Trigonal Ir4Sb4TeSe3 from first principles

This crystal was built from IrAsTe (P213) by replacing 75% of the Te by Se in an ordered pattern, then replacing As by Sb.

How was it computed?
The geometry is from HSE06 (our DFT code, 420 eV cutoff) under symmetry constraints. Single-point runs followed with r2SCAN+SOC (our DFT code). Values from r2SCAN (our DFT code) and the machine-learned potential PET-OMAD-S follow a separate relaxation.

Computing times, on virtual CPUs of a shared AMD EPYC server
Method | k-points | One run
HSE06 (our DFT code) | 3×3×3 | 56 s on 2 CPUs
r2SCAN (our DFT code) | 4×4×4 | 71 s on 1 CPU
r2SCAN+SOC (our DFT code) | 4×4×4 | 2.3 min on 6 CPUs
mBEEF (VASP) | 4×4×4 | not given
PET-OMAD-S | n/a | under 1 s on 1 CPU
One run is the wall time to compute the 12-atom cell from scratch, at fixed geometry with those k-points, plus any analysis of its bands, orbitals and charges, which differs between methods. Semilocal runs correct the energies, forces and stresses of HSE06 (our DFT code) for a coarse k-mesh, and a single run's time leaves them out.

The HSE06 k-mesh is coarse, which can put its gap about 0.05 eV off.

What does the calculation predict?
Property | Method and value
Band gap (eV) | HSE06 gives 1.67, r2SCAN gives 1.22, r2SCAN+SOC gives 1.20
Formation energy (eV/atom) | HSE06 gives −0.622, r2SCAN gives −0.507, PET-OMAD-S gives −0.439
Volume per atom (Å³) | HSE06 gives 20.35, r2SCAN gives 20.74, PET-OMAD-S gives 20.32
Bulk modulus (GPa) | PET-OMAD-S gives 135
Harmonic-mean hole mass (m_e) | r2SCAN gives 0.37
Shear modulus (GPa) | PET-OMAD-S gives 78
Debye temperature from elasticity (K) | PET-OMAD-S gives 322
Highest TO phonon at Γ (cm⁻¹) | HSE06 gives 241, r2SCAN gives 230, PET-OMAD-S gives 230

In HSE06 the gap is indirect.

What is known of its stability?
At 0 K, HSE06 finds no imaginary vibration at the zone centre.

Where are the atoms?
data_Ir4Sb4TeSe3
_symmetry_space_group_name_H-M 'R3'
_symmetry_Int_Tables_number 146
_cell_length_a 8.873
_cell_length_b 8.873
_cell_length_c 10.744
_cell_angle_alpha 90
_cell_angle_beta 90
_cell_angle_gamma 120
loop_
_atom_site_label
_atom_site_fract_x
_atom_site_fract_y
_atom_site_fract_z
Sb1 0 0 0.6308
Sb2 0.2526 0.2493 0.1246
Te1 0 0 0.3767
Se1 0.4129 0.086 0.2068
Ir1 0 0 0.9954
Ir2 0.4959 0.0006 0.001